SnBiF5 (C2/c)

The starting structure is a calculated one from the Alexandria database (agm005737902).

Our DFT code relaxed the cell in PBEsol, with our DFT code's soft PAW datasets, plane waves to 420 eV, Gaussian smearing of 0.02 eV. That geometry also served for the hybrid HSE06 (our DFT code). A copy was also relaxed with the machine-learned potential SevenNet-0.

Computing times, on virtual CPUs of a shared AMD EPYC server
Method | k-points | One run
PBEsol (our DFT code) | 4×4×3 | 42 s on 1 CPU
r2SCAN (our DFT code) | 4×4×3 | 22 s on 1 CPU
TASK (VASP) | 4×4×3 | not given
LC-ωPBE (VASP) | 3×3×2 | not given
HSE06 (our DFT code) | 3×3×2 | 67 s on 1 CPU
SevenNet-0 | n/a | under 1 s on 1 CPU
One run is the wall time to compute the 14-atom cell from scratch, at fixed geometry with those k-points, plus any analysis of its bands, orbitals and charges, which differs between methods.

Spin-orbit coupling is left out of the properties listed below, though the crystal holds Bi.

Property | Method and value
Band gap (eV) | PBEsol gives 2.89, HSE06 gives 4.02
Formation energy (eV/atom) | PBEsol gives −2.294, SevenNet-0 gives −2.322
Volume per atom (Å³) | PBEsol gives 20.66, SevenNet-0 gives 21.44
Bulk modulus (GPa) | PBEsol gives 24
Harmonic-mean electron mass (m_e) | PBEsol gives 0.519
Long-wavelength refractive index | PBEsol gives 1.76

In PBEsol the gap is direct; the valence edge is mainly F p and Sn s; the conduction edge is mainly Bi p. LC-ωPBE typically makes a semiconductor's gap 4.5 eV too wide. The hybrid LC-ωPBE in the program VASP disagrees on the band gap, giving 8.92 eV. TASK in the program GPAW has no result, as it didn't converge within the allowed steps.

At 0 K, PBEsol finds it unstable, with imaginary vibration at the zone centre (down to 26i cm⁻¹).

{"space_group": "C2/c (No. 15)", "abc_angstrom": [9.64, 7.488, 8.728], "angles": [90, 113.33, 90], "sites": [["F", "4e", 0, 0.0835, 0.75], ["F", "8f", 0.0253, 0.2919, 0.0896], ["F", "8f", 0.2496, 0.0438, 0.6054], ["Sn", "4e", 0, 0.4951, 0.25], ["Bi", "4a", 0, 0, 0]]}